Relaxed structures: C4N5S3

Hydrostatic pressure was applied to C4N5S3. The atoms and the lattice relaxed at each pressure.

C4N5S3 (P-1), relaxed in LDA (CP2K):
{"group": "P-1", "cell": {"a": 4.068, "b": 8.184, "c": 9.658, "alpha": 68.55, "beta": 88.92, "gamma": 84.97}, "sites": [["C", "2i", 0.1892, 0.7886, 0.6677], ["C", "2i", 0.3159, 0.6577, 0.8043], ["C", "2i", 0.413, 0.1394, 0.1498], ["C", "2i", 0.4545, 0.9924, 0.7137], ["N", "2i", 0.0343, 0.4965, 0.3157], ["N", "2i", 0.217, 0.076, 0.0759], ["N", "2i", 0.2547, 0.9555, 0.6222], ["N", "2i", 0.4478, 0.8479, 0.3113], ["N", "2i", 0.4847, 0.3084, 0.1045], ["S", "2i", 0.0528, 0.2937, 0.4318], ["S", "2i", 0.1809, 0.4533, 0.8363], ["S", "2i", 0.2111, 0.8653, 0.1725]]}

C4N5S3 (P-1), at 4 GPa, relaxed in LDA (CP2K):
{"group": "P-1", "cell": {"a": 3.867, "b": 7.91, "c": 9.267, "alpha": 69.71, "beta": 86.93, "gamma": 82.47}, "sites": [["C", "2i", 0.1934, 0.785, 0.6633], ["C", "2i", 0.3167, 0.6524, 0.8049], ["C", "2i", 0.4062, 0.1406, 0.1478], ["C", "2i", 0.4604, 0.9935, 0.7115], ["N", "2i", 0.0339, 0.5038, 0.321], ["N", "2i", 0.206, 0.0758, 0.072], ["N", "2i", 0.2585, 0.9558, 0.6168], ["N", "2i", 0.4396, 0.8436, 0.3138], ["N", "2i", 0.4828, 0.3124, 0.1001], ["S", "2i", 0.0426, 0.299, 0.4425], ["S", "2i", 0.1746, 0.4453, 0.8388], ["S", "2i", 0.2017, 0.8599, 0.1701]]}
